Tetragonal Pt2AgCu from first principles

Pt2AgCu was built from Pt2AuCu (P4mm) by replacing Au by Ag.

Method
Our DFT code relaxed the cell in r2SCAN, with our DFT code's soft PAW datasets, plane waves to 500 eV, Gaussian smearing of 0.1 eV. A copy was also relaxed with PBEsol (our DFT code).

Computing times, on virtual CPUs of a shared AMD EPYC server
Method | k-points | One run
r2SCAN (our DFT code) | 14×14×5 | 56 s on 1 CPU
PBEsol (our DFT code) | 14×14×5 | 40 s on 1 CPU
r2SCAN-L (VASP) | 14×14×5 | not given
r2SCAN+rVV10 (VASP) | 14×14×5 | not given
HSE06 (our DFT code) | 11×11×4 | 52 s on 4 CPUs
One run is the wall time to compute the 4-atom cell from scratch, at fixed geometry with those k-points, plus any analysis of its bands, orbitals and charges, which differs between methods.

The plasma energy is the unscreened one, from the bands' slopes on the Fermi surface, which was sampled on a fine grid of its own, and not on the k-mesh. It is not the plasmon's energy, which is shifted by transitions between bands. Among metals that have been measured, Drude fits to optical data mostly come within 10% of such values for simple and noble metals. They are up to about 40% lower for transition metals and their compounds, and lower still for strongly correlated ones. The mean over directions is a root mean square. Spin-orbit coupling can matter with Pt: in tests on metals with 5d elements, it lowered the plasma energy by 5% typically and 17% at most. The resistivity is only the part that phonons cause in a perfect, ordered crystal, by the Boltzmann equation with harmonic phonons and no thermal expansion. In tests, half of 74 compounds measured 1.1 to 2 times r2SCAN's value, or 1.2 to 2.1 times PBEsol's, in part from their defects. A quarter measured more, carbides often several times as much, and a few about a third less than was computed. Spin-orbit coupling is left out, and can matter with Pt: in tests with Ta, W, Re, Ir and Pt, leaving it out put the resistivity 4 to 36% low. The mean over directions is the inverse of the mean conductivity, and is near a polycrystal's value.

Structure
data_Pt2AgCu
_symmetry_space_group_name_H-M 'P4mm'
_symmetry_Int_Tables_number 99
_cell_length_a 2.772
_cell_length_b 2.772
_cell_length_c 7.69
_cell_angle_alpha 90
_cell_angle_beta 90
_cell_angle_gamma 90
loop_
_atom_site_label
_atom_site_fract_x
_atom_site_fract_y
_atom_site_fract_z
Cu1 0 0 0.4841
Pt1 0 0 0.9982
Pt2 0.5 0.5 0.2599
Ag1 0.5 0.5 0.7264

Properties
Property | r2SCAN | PBEsol
Formation energy (eV/atom) | −0.038 | −0.022
Volume per atom (Å³) | 14.77 | 14.47
Resistivity from phonons at 300 K (mean over directions), in μΩ cm | 7.25 | 8.66
Drude plasma energy (mean over directions), in eV | 6.31 | 6.12

It has no band gap in r2SCAN, and the states at the Fermi level are mainly Pt d. It has none in HSE06 either.

Stability
At 0 K, r2SCAN finds no imaginary vibration in a supercell of 200 atoms.